Crystal record: In4Al2As3Sb3 (Cm)

The starting structure is that of InAs (F-43m), with 1/2 of the As replaced by Sb and 1/3 of the In replaced by Al in one ordered arrangement.

How was it computed?
The geometry is from PBE (GPAW, 550 eV cutoff) under symmetry constraints. Values from the machine-learned potential PET-MAD-S 1.6 follow a separate relaxation.

Computing times, on virtual CPUs of a shared server
Method | k-points | One run
PBE (GPAW) | 7×5×7 | 9.3 min on 8 CPUs
PET-MAD-S 1.6 | n/a | under 1 s on 1 CPU
One run is the wall time to compute the 12-atom cell from scratch, at fixed geometry with those k-points, plus any analysis of its bands, orbitals and charges, which differs between methods.

What does the calculation predict?
Method | Formation energy (eV/atom) | Volume per atom (Å³) | Bulk modulus (GPa)
PBE | −0.201 | 30.50 | n/a
PET-MAD-S 1.6 | −0.314 | 29.56 | 51

It has no band gap in PBE.

What is known of its stability?
At 0 K, PET-MAD-S 1.6 finds no imaginary vibration in a supercell of 24 atoms.

Where are the atoms?
data_In4Al2As3Sb3
_symmetry_space_group_name_H-M 'Cm'
_symmetry_Int_Tables_number 8
_cell_length_a 22.961
_cell_length_b 4.419
_cell_length_c 7.64
_cell_angle_alpha 90
_cell_angle_beta 109.22
_cell_angle_gamma 90
loop_
_atom_site_label
_atom_site_fract_x
_atom_site_fract_y
_atom_site_fract_z
Al1 0.8655 0 0.87
Al2 0.7131 0 0.0562
As1 0.6737 0 0.3255
As2 0.3359 0 0.6805
As3 0.8278 0 0.1504
In1 0.5498 0 0.2061
In2 0.2122 0 0.5371
In3 0.0414 0 0.7166
In4 0.369 0 0.3643
Sb1 0.9903 0 0.9986
Sb2 0.4995 0 0.4921
Sb3 0.1715 0 0.8527